Cu2ZnSnTeSe3 (Cm)

This crystal was modelled from Cu2ZnSnSe4 (I-42m) by replacing 25% of the Se by Te in an ordered pattern.

Structure relaxed by PBEsol in a DFT program. Relaxed separately: the machine-learned potential PET-OMAD-S.

Computing times, on virtual CPUs of a shared Intel Xeon (Granite Rapids) server
Method | k-points | One run
PBEsol | 7×7×7 | 5.4 min on 2 CPUs
PET-OMAD-S | n/a | under 1 s on 1 CPU
One run is the wall time to compute the 8-atom cell from scratch, at fixed geometry with those k-points, plus any analysis of its bands, orbitals and charges, which differs between methods.

The density of states is a broadened average over interpolated bands, and can be 20% or more from the value at the Fermi level itself.

The crystal is monoclinic (Cm). Its primitive cell in POSCAR format:
Cu2ZnSnTeSe3
1.0
-2.8818 2.871 5.7516
2.871 -2.8818 5.7516
2.8959 2.8959 -5.757
Cu Zn Te Se Sn
2 1 1 3 1
Direct
0.7587 0.2315 0.5008
0.2315 0.7587 0.5008
0.0157 0.0157 0.0188
0.623 0.623 0.5239
0.8972 0.3786 0.0016
0.3786 0.8972 0.0016
0.1026 0.1026 0.473
0.4928 0.4928 0.9795

Property | Method and value
Formation energy (eV/atom) | PBEsol gives −0.305, PET-OMAD-S gives −0.307
Volume per atom (Å³) | PBEsol gives 23.91, PET-OMAD-S gives 23.90
Bulk modulus (GPa) | PET-OMAD-S gives 60
Density of states within 0.4 eV of E_F (states/eV per atom) | PBEsol gives 0.13

It has no band gap in PBEsol, and the states at the Fermi level are mainly Se p and Cu d.

At 0 K, PET-OMAD-S finds no imaginary vibration in a supercell of 64 atoms. Its PBEsol energy of mixing from Cu2ZnSnSe4 and Cu2ZnSnTe4 in the I-42m structure is +10 meV/atom.